Cubic InAu2Sn from first principles

InAu2Sn was derived from AgCu2Sn (F-43m; itself made from Cu3Sn by substitution) by replacing Cu by Pd, then replacing Pd by Au, then replacing Ag by In.

We optimised the atoms and lattice with plane-wave PBE in GPAW, keeping the symmetry. For comparison we relaxed it with the machine-learned potential MACE-MPA-0.

Computing times, on virtual CPUs of a shared server
Method | k-points | One run
PBE (GPAW) | 10×10×10 | 70 s on 2 CPUs
r2SCAN (VASP) | 10×10×10 | not given
MACE-MPA-0 | n/a | under 1 s on 1 CPU
One run is the wall time to compute the 4-atom cell from scratch, at fixed geometry with those k-points, plus any analysis of its bands, orbitals and charges, which differs between methods.

A machine-learned potential finds that this structure, once disturbed, distorts and gains at least 174 meV per atom. The density of states is a broadened average over interpolated bands, and can be 20% or more from the value at the Fermi level itself. The Fermi velocity is from interpolated bands, which at times puts it 10 to 20% too low.

The crystal is cubic (F-43m). Its primitive cell in POSCAR format:
InAu2Sn
1.0
0 3.5445 3.5445
3.5445 0 3.5445
3.5445 3.5445 0
Au In Sn
2 1 1
Direct
0.5 0.5 0.5
0.25 0.25 0.25
0.75 0.75 0.75
0 0 0

At 0 K, MACE-MPA-0 finds it unstable against strain. In PBE it is unstable against its elements.

Property | Method and value
Formation energy (eV/atom) | PBE gives 0.055, MACE-MPA-0 gives 0.019
Volume per atom (Å³) | PBE gives 22.27, MACE-MPA-0 gives 22.04
Density of states at E_F (states/eV per atom) | PBE gives 0.48
Mean Fermi velocity (10⁵ m/s) | PBE gives 11.1

It has no band gap in PBE.